Relaxed structures: YCu4Al2

Biaxial strain was applied to YCu4Al2 in the (001) plane. Positive strain is tensile. Indices refer to the conventional cell of the ordered crystal (I4/mmm). The atoms and the rest of the lattice relaxed, so that the only stress is the imposed one.

YCu4Al2 (I4/mmm), relaxed in PBEsol (GPAW):
{"group": "I4/mmm", "cell": {"a": 6.339, "c": 5.087}, "sites": [["Al", "4d", 0, 0.5, 0.25], ["Cu", "8h", 0.1908, 0.1908, 0.5], ["Y", "2a", 0, 0, 0]]}

YCu4Al2 (I4/mmm), relaxed in GAM (VASP):
{"group": "I4/mmm", "cell": {"a": 6.473, "c": 5.146}, "sites": [["Al", "4d", 0, 0.5, 0.25], ["Cu", "8h", 0.1925, 0.1925, 0.5], ["Y", "2a", 0, 0, 0]]}

YCu4Al2 (I4/mmm), -1.2% biaxial strain in the (001) plane, relaxed in r2SCAN (VASP):
{"group": "I4/mmm", "cell": {"a": 6.278, "c": 5.135}, "sites": [["Al", "4d", 0, 0.5, 0.25], ["Cu", "8h", 0.1906, 0.1906, 0.5], ["Y", "2a", 0, 0, 0]]}

YCu4Al2 (I4/mmm), -1.2% biaxial strain in the (001) plane, relaxed in PBEsol (GPAW):
{"group": "I4/mmm", "cell": {"a": 6.263, "c": 5.116}, "sites": [["Al", "4d", 0, 0.5, 0.25], ["Cu", "8h", 0.1912, 0.1912, 0.5], ["Y", "2a", 0, 0, 0]]}

YCu4Al2 (I4/mmm), -1.2% biaxial strain in the (001) plane, relaxed in GAM (VASP):
{"group": "I4/mmm", "cell": {"a": 6.395, "c": 5.164}, "sites": [["Al", "4d", 0, 0.5, 0.25], ["Cu", "8h", 0.1926, 0.1926, 0.5], ["Y", "2a", 0, 0, 0]]}

YCu4Al2 (I4/mmm), -2.4% biaxial strain in the (001) plane, relaxed in r2SCAN (VASP):
{"group": "I4/mmm", "cell": {"a": 6.201, "c": 5.164}, "sites": [["Al", "4d", 0, 0.5, 0.25], ["Cu", "8h", 0.191, 0.191, 0.5], ["Y", "2a", 0, 0, 0]]}

YCu4Al2 (I4/mmm), -2.4% biaxial strain in the (001) plane, relaxed in PBEsol (GPAW):
{"group": "I4/mmm", "cell": {"a": 6.187, "c": 5.146}, "sites": [["Al", "4d", 0, 0.5, 0.25], ["Cu", "8h", 0.1916, 0.1916, 0.5], ["Y", "2a", 0, 0, 0]]}

YCu4Al2 (I4/mmm), -2.4% biaxial strain in the (001) plane, relaxed in GAM (VASP):
{"group": "I4/mmm", "cell": {"a": 6.318, "c": 5.183}, "sites": [["Al", "4d", 0, 0.5, 0.25], ["Cu", "8h", 0.1927, 0.1927, 0.5], ["Y", "2a", 0, 0, 0]]}

YCu4Al2 (I4/mmm), -3.6% biaxial strain in the (001) plane, relaxed in r2SCAN (VASP):
{"group": "I4/mmm", "cell": {"a": 6.125, "c": 5.197}, "sites": [["Al", "4d", 0, 0.5, 0.25], ["Cu", "8h", 0.1913, 0.1913, 0.5], ["Y", "2a", 0, 0, 0]]}

YCu4Al2 (I4/mmm), -3.6% biaxial strain in the (001) plane, relaxed in PBEsol (GPAW):
{"group": "I4/mmm", "cell": {"a": 6.11, "c": 5.181}, "sites": [["Al", "4d", 0, 0.5, 0.25], ["Cu", "8h", 0.192, 0.192, 0.5], ["Y", "2a", 0, 0, 0]]}

YCu4Al2 (I4/mmm), -3.6% biaxial strain in the (001) plane, relaxed in GAM (VASP):
{"group": "I4/mmm", "cell": {"a": 6.24, "c": 5.204}, "sites": [["Al", "4d", 0, 0.5, 0.25], ["Cu", "8h", 0.1928, 0.1928, 0.5], ["Y", "2a", 0, 0, 0]]}

YCu4Al2 (I4/mmm), -3.6% biaxial strain in the (001) plane, other dimensions held, relaxed in r2SCAN (VASP):
{"group": "I4/mmm", "cell": {"a": 6.125, "c": 5.108}, "sites": [["Al", "4d", 0, 0.5, 0.25], ["Cu", "8h", 0.1915, 0.1915, 0.5], ["Y", "2a", 0, 0, 0]]}

YCu4Al2 (I4/mmm), -3.6% biaxial strain in the (001) plane, other dimensions held, relaxed in PBEsol (GPAW):
{"group": "I4/mmm", "cell": {"a": 6.11, "c": 5.087}, "sites": [["Al", "4d", 0, 0.5, 0.25], ["Cu", "8h", 0.1921, 0.1921, 0.5], ["Y", "2a", 0, 0, 0]]}

YCu4Al2 (I4/mmm), -3.6% biaxial strain in the (001) plane, other dimensions held, relaxed in GAM (VASP):
{"group": "I4/mmm", "cell": {"a": 6.24, "c": 5.146}, "sites": [["Al", "4d", 0, 0.5, 0.25], ["Cu", "8h", 0.1928, 0.1928, 0.5], ["Y", "2a", 0, 0, 0]]}
